Computed properties of Ti2CoNi2Si4 (P3m1)

The starting structure is that of NiSi2 (Fm-3m), with 1/3 of the Ni replaced by Co and 1/3 of the Si replaced by Ti in one ordered arrangement.

Method
r2SCAN: meta-GGA DFT (our DFT code), gave the structure
HSE06: hybrid DFT (our DFT code), at the r2SCAN geometry
PBEsol: plane-wave DFT (our DFT code), relaxed for itself
SevenNet-0: machine-learned potential, relaxed for itself

Computing times, on virtual CPUs of a shared AMD EPYC server
Method | k-points | One run
r2SCAN (our DFT code) | 9×9×3 | 46 s on 1 CPU
r2SCAN (VASP) | 9×9×3 | not given
PBEsol (our DFT code) | 9×9×3 | 36 s on 1 CPU
OFR2 (VASP) | 9×9×3 | not given
r2SCAN+rVV10 (our DFT code) | 9×9×3 | 26 s on 1 CPU
HSE06 (our DFT code) | 9×9×3 | 67 s on 4 CPUs
SevenNet-0 | n/a | under 1 s on 1 CPU
PBEsol+DMFT (w2dynamics) | 10×10×4 | not given
One run is the wall time to compute the 9-atom cell from scratch, at fixed geometry with those k-points, plus any analysis of its bands, orbitals and charges, which differs between methods. DMFT's k-points and times are for primitive cells, which can have fewer atoms, and one run covers its bands and all the iterations of its loop.

The properties listed below are for a state with no moment on Co or Ni. HSE06 tends to make a metal's bands too wide and its moments too large, so a GGA is often nearer to measurement. The density of states is a broadened average over interpolated bands, and can be 20% or more from the value at the Fermi level itself.

Structure
The crystal is trigonal (P3m1). Its primitive cell in POSCAR format:
Ti2CoNi2Si4
1.0
1.9271 -3.3378 0
-3.8541 0 0
0 0 -9.608
Si Ti Co Ni
4 2 1 2
Direct
0.6667 0.3333 0.9157
0.3333 0.6667 0.5791
0.6667 0.3333 0.4157
0 0 0.2558
0 0 0.7521
0.3333 0.6667 0.0841
0.3333 0.6667 0.3377
0 0 0.0015
0.6667 0.3333 0.6584

Properties
Property | r2SCAN | HSE06 | PBEsol | SevenNet-0
Formation energy (eV/atom) | −0.612 | n/a | −0.673 | −0.630
Volume per atom (Å³) | 13.73 | n/a | 13.61 | 13.82
Bulk modulus (GPa) | n/a | n/a | 174 | 151
Density of states at E_F (states/eV per atom) | 0.28 | 0.21 | 0.32 | n/a
Shear modulus (GPa) | n/a | n/a | 72 | 15
Debye temperature from elasticity (K) | n/a | n/a | 520 | 242
Highest phonon at Γ (cm⁻¹) | n/a | n/a | 361 | 337

It has no band gap in r2SCAN. It has none in HSE06 either. Dynamical mean-field theory (PBEsol+DMFT in w2dynamics; U = 7.3 eV and J = 0.88 eV on Co d; U = 8.5 eV and J = 0.93 eV on Ni d; U = 3.7 eV and J = 0.57 eV on Ti d) describes the paramagnet at 600 K. Such results depend on U and J. The paramagnet is a Fermi liquid. It has a mass enhancement of 1.1 and no large unscreened d moment.

Stability
At 0 K, PBEsol finds no imaginary vibration at the zone centre.